Co2NiSn (F-43m)

Co2NiSn was modelled from Cu2NiSn (F-43m; itself made from Cu3Sn by substitution) by replacing Cu by Co.

Method
The geometry is from PBEsol (GPAW, 650 eV cutoff) under symmetry constraints. Values from the machine-learned potential MACE-MPA-0, r2SCAN (VASP) and LDA (VASP) follow a separate relaxation.

Computing times, on virtual CPUs of a shared server
Method | k-points | One run
PBEsol (GPAW) | 12×12×12 | 2 min on 4 CPUs
LDA (VASP) | 12×12×12 | not given
r2SCAN (VASP) | 12×12×12 | not given
MACE-MPA-0 | n/a | under 1 s on 1 CPU
One run is the wall time to compute the 4-atom cell from scratch, at fixed geometry with those k-points, plus any analysis of its bands, orbitals and charges, which differs between methods.

A machine-learned potential finds that this structure, once disturbed, distorts and gains at least 53 meV per atom. The Fermi velocity is from interpolated bands, which at times puts it 10 to 20% too low. The density of states is a broadened average over interpolated bands, and can be 20% or more from the value at the Fermi level itself. Bulk Co2NiSn was computed with parallel spins. At its relaxed geometry under PBEsol, one antiparallel start ends about 35 meV per magnetic atom higher, and no other order was tried.

Structure
The crystal is cubic, F-43m (No. 216), with a = 5.860 Å. Its sites are Ni 4c (1/4, 1/4, 1/4); Co 4b (0, 0, 1/2), 4d (1/4, 1/4, 3/4); Sn 4a (0, 0, 0).

Stability
At 0 K, MACE-MPA-0 finds almost no stiffness against one strain. In PBEsol it is unstable against its elements.

Properties
Property | Method and value
Formation energy (eV/atom) | PBEsol gives 0.038, MACE-MPA-0 gives 0.065, LDA gives 0.022
Spin moment per atom (μB) | PBEsol gives 0.67, r2SCAN gives 0.91, LDA gives 0.54
Volume per atom (Å³) | PBEsol gives 12.58, MACE-MPA-0 gives 13.12, LDA gives 12.14
Density of states at E_F (states/eV per atom) | PBEsol gives 1.58, r2SCAN gives 1.32, LDA gives 1.58
Mean Fermi velocity (10⁵ m/s) | PBEsol gives 1.8, r2SCAN gives 2.1, LDA gives 1.7

It has no band gap in PBEsol, and the states at the Fermi level are mainly Co d.